Relaxed structures: PbGe7

Shear strain was applied to PbGe7 between [100] and [010]. The strain is the decrease of the right angle between them, in hundredths of a radian. Indices refer to the conventional cell of the ordered crystal (Pmm2). On the cubic axes of the simpler crystal in which Ge and Pb aren't told apart, [010] is of the type <110> and [100] is of the type <110>. Only the atoms relaxed in the strained cells.

PbGe7 (Pmm2), +1.5% shear strain between [100] and [010], relaxed in r2SCAN:
{"group": "P2", "cell": {"a": 4.112, "b": 5.858, "c": 8.263, "beta": 90.86}, "sites": [["Ge", "1a", 0, 0.0018, 0], ["Ge", "1c", 0.5, 0.7614, 0], ["Ge", "1d", 0.5, 0.711, 0.5], ["Ge", "2e", 0.0008, 0.2618, 0.2319], ["Ge", "2e", 0.4992, 0.5005, 0.7604], ["Pb", "1b", 0, 0.0012, 0.5]]}

PbGe7 (Pmm2), +1.5% shear strain between [100] and [010], relaxed in PBEsol:
{"group": "P2", "cell": {"a": 4.096, "b": 5.868, "c": 8.272, "beta": 90.86}, "sites": [["Ge", "1a", 0, 0.0013, 0], ["Ge", "1c", 0.5, 0.7612, 0], ["Ge", "1d", 0.5, 0.7095, 0.5], ["Ge", "2e", 0.0008, 0.2615, 0.2315], ["Ge", "2e", 0.4991, 0.501, 0.7608], ["Pb", "1b", 0, 0.0031, 0.5]]}

PbGe7 (Pmm2), +3% shear strain between [100] and [010], relaxed in r2SCAN:
{"group": "P2", "cell": {"a": 4.113, "b": 5.858, "c": 8.264, "beta": 91.72}, "sites": [["Ge", "1a", 0, 0.0018, 0], ["Ge", "1c", 0.5, 0.7614, 0], ["Ge", "1d", 0.5, 0.711, 0.5], ["Ge", "2e", 0.0016, 0.2618, 0.2319], ["Ge", "2e", 0.4984, 0.5005, 0.7604], ["Pb", "1b", 0, 0.0012, 0.5]]}

PbGe7 (Pmm2), +3% shear strain between [100] and [010], relaxed in PBEsol:
{"group": "P2", "cell": {"a": 4.096, "b": 5.868, "c": 8.273, "beta": 91.72}, "sites": [["Ge", "1a", 0, 0.0013, 0], ["Ge", "1c", 0.5, 0.7612, 0], ["Ge", "1d", 0.5, 0.7094, 0.5], ["Ge", "2e", 0.0017, 0.2615, 0.2315], ["Ge", "2e", 0.4982, 0.501, 0.7608], ["Pb", "1b", 0, 0.0031, 0.5]]}

PbGe7 (Pmm2), +4.5% shear strain between [100] and [010], relaxed in r2SCAN:
{"group": "P2", "cell": {"a": 4.113, "b": 5.858, "c": 8.265, "beta": 92.58}, "sites": [["Ge", "1a", 0, 0.0018, 0], ["Ge", "1c", 0.5, 0.7615, 0], ["Ge", "1d", 0.5, 0.711, 0.5], ["Ge", "2e", 0.0023, 0.2618, 0.2319], ["Ge", "2e", 0.4976, 0.5005, 0.7604], ["Pb", "1b", 0, 0.0012, 0.5]]}

PbGe7 (Pmm2), +4.5% shear strain between [100] and [010], relaxed in PBEsol:
{"group": "P2", "cell": {"a": 4.097, "b": 5.868, "c": 8.274, "beta": 92.58}, "sites": [["Ge", "1a", 0, 0.0013, 0], ["Ge", "1c", 0.5, 0.7612, 0], ["Ge", "1d", 0.5, 0.7093, 0.5], ["Ge", "2e", 0.0026, 0.2615, 0.2315], ["Ge", "2e", 0.4972, 0.501, 0.7608], ["Pb", "1b", 0, 0.0032, 0.5]]}
